Relaxed structures: Hf4NiAl

In Hf4NiAl, every Ni atom was replaced by Co, Ru or Pd. Each began in the structure of Hf4NiAl, and the atoms and the lattice relaxed within its symmetry.

Hf4NiAl (I422), relaxed in PBEsol (our DFT code):
{"group": "I422", "cell": {"a": 6.697, "c": 4.928}, "sites": [["Al", "2b", 0, 0, 0.5], ["Hf", "8j", 0.1549, 0.3451, 0.75], ["Ni", "2a", 0, 0, 0]]}

Hf4NiAl (I422), relaxed in rVV10 (VASP):
{"group": "I422", "cell": {"a": 6.776, "c": 5.046}, "sites": [["Al", "2b", 0, 0, 0.5], ["Hf", "8j", 0.1553, 0.3447, 0.75], ["Ni", "2a", 0, 0, 0]]}

Hf4NiAl (I422), relaxed in mBEEF (VASP):
{"group": "I422", "cell": {"a": 6.7, "c": 4.888}, "sites": [["Al", "2b", 0, 0, 0.5], ["Hf", "8j", 0.1541, 0.3459, 0.75], ["Ni", "2a", 0, 0, 0]]}

Hf4NiAl (I422), relaxed in HSE06 (our DFT code):
{"group": "I422", "cell": {"a": 6.83, "c": 4.917}, "sites": [["Al", "2b", 0, 0, 0.5], ["Hf", "8j", 0.1533, 0.3467, 0.75], ["Ni", "2a", 0, 0, 0]]}

Hf4NiAl (I422), relaxed in AM05 (SIESTA):
{"group": "I422", "cell": {"a": 6.675, "c": 4.96}, "sites": [["Al", "2b", 0, 0, 0.5], ["Hf", "8j", 0.1554, 0.3446, 0.75], ["Ni", "2a", 0, 0, 0]]}

Hf4CoAl (I422), relaxed in rVV10 (VASP):
{"group": "I422", "cell": {"a": 6.643, "c": 5.223}, "sites": [["Al", "2b", 0, 0, 0.5], ["Co", "2a", 0, 0, 0], ["Hf", "8j", 0.1595, 0.3405, 0.75]]}

Hf4CoAl (I422), relaxed in r2SCAN (our DFT code):
{"group": "I422", "cell": {"a": 6.591, "c": 5.193}, "sites": [["Al", "2b", 0, 0, 0.5], ["Co", "2a", 0, 0, 0], ["Hf", "8j", 0.1598, 0.3402, 0.75]]}

Hf4CoAl (I422), relaxed in mBEEF (VASP):
{"group": "I422", "cell": {"a": 6.551, "c": 5.082}, "sites": [["Al", "2b", 0, 0, 0.5], ["Co", "2a", 0, 0, 0], ["Hf", "8j", 0.159, 0.341, 0.75]]}

Hf4CoAl (I422), relaxed in HSE06 (our DFT code):
{"group": "I422", "cell": {"a": 6.601, "c": 5.226}, "sites": [["Al", "2b", 0, 0, 0.5], ["Co", "2a", 0, 0, 0], ["Hf", "8j", 0.16, 0.34, 0.75]]}

Hf4CoAl (I422), relaxed in AM05 (SIESTA):
{"group": "I422", "cell": {"a": 6.554, "c": 5.124}, "sites": [["Al", "2b", 0, 0, 0.5], ["Co", "2a", 0, 0, 0], ["Hf", "8j", 0.1594, 0.3406, 0.75]]}

Hf4RuAl (I422), relaxed in rVV10 (VASP):
{"group": "I422", "cell": {"a": 6.676, "c": 5.39}, "sites": [["Al", "2b", 0, 0, 0.5], ["Hf", "8j", 0.1614, 0.3386, 0.75], ["Ru", "2a", 0, 0, 0]]}

Hf4RuAl (I422), relaxed in r2SCAN (our DFT code):
{"group": "I422", "cell": {"a": 6.616, "c": 5.363}, "sites": [["Al", "2b", 0, 0, 0.5], ["Hf", "8j", 0.1624, 0.3376, 0.75], ["Ru", "2a", 0, 0, 0]]}

Hf4RuAl (I422), relaxed in mBEEF (VASP):
{"group": "I422", "cell": {"a": 6.556, "c": 5.3}, "sites": [["Al", "2b", 0, 0, 0.5], ["Hf", "8j", 0.1624, 0.3376, 0.75], ["Ru", "2a", 0, 0, 0]]}

Hf4RuAl (I422), relaxed in HSE06 (our DFT code):
{"group": "I422", "cell": {"a": 6.617, "c": 5.404}, "sites": [["Al", "2b", 0, 0, 0.5], ["Hf", "8j", 0.1642, 0.3358, 0.75], ["Ru", "2a", 0, 0, 0]]}

Hf4RuAl (I422), relaxed in AM05 (SIESTA):
{"group": "I422", "cell": {"a": 6.572, "c": 5.312}, "sites": [["Al", "2b", 0, 0, 0.5], ["Hf", "8j", 0.1616, 0.3384, 0.75], ["Ru", "2a", 0, 0, 0]]}

Hf4PdAl (I422), relaxed in rVV10 (VASP):
{"group": "I422", "cell": {"a": 6.84, "c": 5.194}, "sites": [["Al", "2b", 0, 0, 0.5], ["Hf", "8j", 0.1534, 0.3466, 0.75], ["Pd", "2a", 0, 0, 0]]}

Hf4PdAl (I422), relaxed in r2SCAN (our DFT code):
{"group": "I422", "cell": {"a": 6.772, "c": 5.178}, "sites": [["Al", "2b", 0, 0, 0.5], ["Hf", "8j", 0.1538, 0.3462, 0.75], ["Pd", "2a", 0, 0, 0]]}

Hf4PdAl (I422), relaxed in mBEEF (VASP):
{"group": "I422", "cell": {"a": 6.761, "c": 5.041}, "sites": [["Al", "2b", 0, 0, 0.5], ["Hf", "8j", 0.1523, 0.3477, 0.75], ["Pd", "2a", 0, 0, 0]]}

Hf4PdAl (I422), relaxed in HSE06 (our DFT code):
{"group": "I422", "cell": {"a": 6.799, "c": 5.195}, "sites": [["Al", "2b", 0, 0, 0.5], ["Hf", "8j", 0.1537, 0.3463, 0.75], ["Pd", "2a", 0, 0, 0]]}

Hf4PdAl (I422), relaxed in AM05 (SIESTA):
{"group": "I422", "cell": {"a": 6.728, "c": 5.118}, "sites": [["Al", "2b", 0, 0, 0.5], ["Hf", "8j", 0.1535, 0.3465, 0.75], ["Pd", "2a", 0, 0, 0]]}
